Computed properties of CaLa3Pt2Si2 (P1)

This crystal was modelled from Ca2PtSi (P21/m) by replacing 75% of the Ca by La in an ordered pattern, then rearranging the La and Ca atoms into a pattern of space group P1.

Method
Structure relaxed by r2SCAN in a DFT program. Also run on that structure: the hybrid HSE06. Relaxed separately: PBEsol.

Computing times, on virtual CPUs of a shared AMD EPYC server
Method | k-points | One run
r2SCAN | 5×5×4 | 4.2 min on 2 CPUs
PBEsol | 5×5×4 | 4.4 min on 4 CPUs
HSE06 | 5×5×4 | 3.6 min on 8 CPUs
One run is the wall time to compute the 16-atom cell from scratch, at fixed geometry with those k-points, plus any analysis of its bands, orbitals and charges, which differs between methods.

HSE06 tends to make a metal's bands too wide and its moments too large, so a GGA is often nearer to measurement. The density of states is a broadened average over interpolated bands, and can be 20% or more from the value at the Fermi level itself.

Structure
Triclinic, P1 (No. 1), with a = 7.175 Å, b = 7.203 Å, c = 8.938 Å, α = 71.3°, β = 71.2°, γ = 74.6°
Si (0.821, 0.569, 0.275), (0.315, 0.066, 0.281), (0.687, 0.931, 0.714), (0.194, 0.447, 0.708)
La (0.525, 0.272, 0.423), (0.018, 0.771, 0.424), (0.987, 0.225, 0.588), (0.516, 0.282, 0.925), (0.980, 0.223, 0.061), (0.473, 0.731, 0.066)
Ca (0.481, 0.742, 0.573), (0.022, 0.760, 0.925)
Pt (0.322, 0.074, 0.780), (0.816, 0.564, 0.784), (0.181, 0.430, 0.218), (0.680, 0.930, 0.220)

Stability
At 0 K, the machine-learned potential PET-MAD-S 1.6 finds no imaginary vibration at the zone centre. In r2SCAN another ordering, of space group Pm, lies 3 meV/atom lower.

Properties
Property | Method and value
Formation energy (eV/atom) | r2SCAN gives −0.968, PBEsol gives −0.869
Volume per atom (Å³) | r2SCAN gives 25.47, PBEsol gives 24.53
Density of states within 0.4 eV of E_F (states/eV per atom) | r2SCAN gives 0.69, HSE06 gives 0.57, PBEsol gives 0.77

It has no band gap in r2SCAN. It has none in HSE06 either.